Crystal record: IrB2 (Pmmn)

IrB2 was modelled from RuB2 (Pmmn) by replacing Ru by Ir.

Method
We optimised the atoms and lattice with plane-wave r2SCAN in our DFT code, keeping the symmetry. For comparison we relaxed it with the hybrid HSE06 (our DFT code).

Computing times, on virtual CPUs of a shared AMD EPYC server
Method | k-points | One run
r2SCAN (our DFT code) | 13×8×9 | 49 s on 1 CPU
r2SCAN (VASP) | 13×8×9 | not given
r2SCAN+D3(BJ)+SOC (our DFT code) | 13×8×9 | 73 s on 4 CPUs
rMS-RPBEl (VASP) | 13×8×9 | not given
HSE06 (our DFT code) | 11×7×7 | 53 s on 2 CPUs
RPA@r2SCAN (VASP) | n/a | not given
One run is the wall time to compute the 6-atom cell from scratch, at fixed geometry with those k-points, plus any analysis of its bands, orbitals and charges, which differs between methods. The RPA's time for a cell covers about twenty starts of its program, on the primitive cell and several k-meshes, which count as one run.

The plasma energy is the unscreened one, from the bands' slopes on the Fermi surface, which was sampled on a fine grid of its own, and not on the k-mesh. It is not the plasmon's energy, which is shifted by transitions between bands. Among metals that have been measured, Drude fits to optical data mostly come within 10% of such values for simple and noble metals. They are up to about 40% lower for transition metals and their compounds, and lower still for strongly correlated ones. The mean over directions is a root mean square. Spin-orbit coupling can matter with Ir: in tests on metals with 5d elements, it lowered the plasma energy by 5% typically and 17% at most. The product ρλ of resistivity and mean free path follows from the Fermi surface alone, which was sampled on a fine grid of its own, and not on the k-mesh. It assumes one mean free path λ for all electrons, and gives neither ρ nor λ by itself. The smaller it is, the less resistivity a thin film's or wire's surfaces add. As a guide to real films it is rough: among metals that have been measured, fits to resistivity against thickness match it for some, and are larger for most, at times tenfold. The mean over directions is a harmonic one. Spin-orbit coupling can matter with Ir: in tests on W and Pt, it raised ρλ by 10 to 25%. HSE06 tends to make a metal's bands too wide and its moments too large, so a GGA is often nearer to measurement.

Structure
{"space_group": "Pmmn (No. 59, origin choice 1)", "abc_angstrom": [3.146, 4.522, 4.015], "angles": [90, 90, 90], "sites": [["B", "4e", 0, 0.1997, 0.349], ["Ir", "2a", 0, 0, 0.8346]]}

Properties
Property | r2SCAN | HSE06
Formation energy (eV/atom) | −0.118 | −0.159
Volume per atom (Å³) | 9.52 | 9.39
Drude plasma energy (mean over directions), in eV | 5.53 | n/a
Resistivity times mean free path, ρλ (mean over directions), in 10⁻¹⁶ Ω m² | 11.2 | n/a

It has no band gap in r2SCAN, and the states at the Fermi level are mainly B p and Ir d. It has none in HSE06 either.

Stability
At 0 K, PBEsol in our DFT code finds an imaginary vibration in a supercell of 270 atoms, which may only come from too few k-points. The RPA's numerical error is about 5 meV per atom in a crystal with a clear gap and 15 in one without, or at times three times that, so it doesn't resolve smaller differences. In RPA@r2SCAN (VASP), at the r2SCAN geometry, this crystal's formation energy from the elements is −0.050 eV/atom.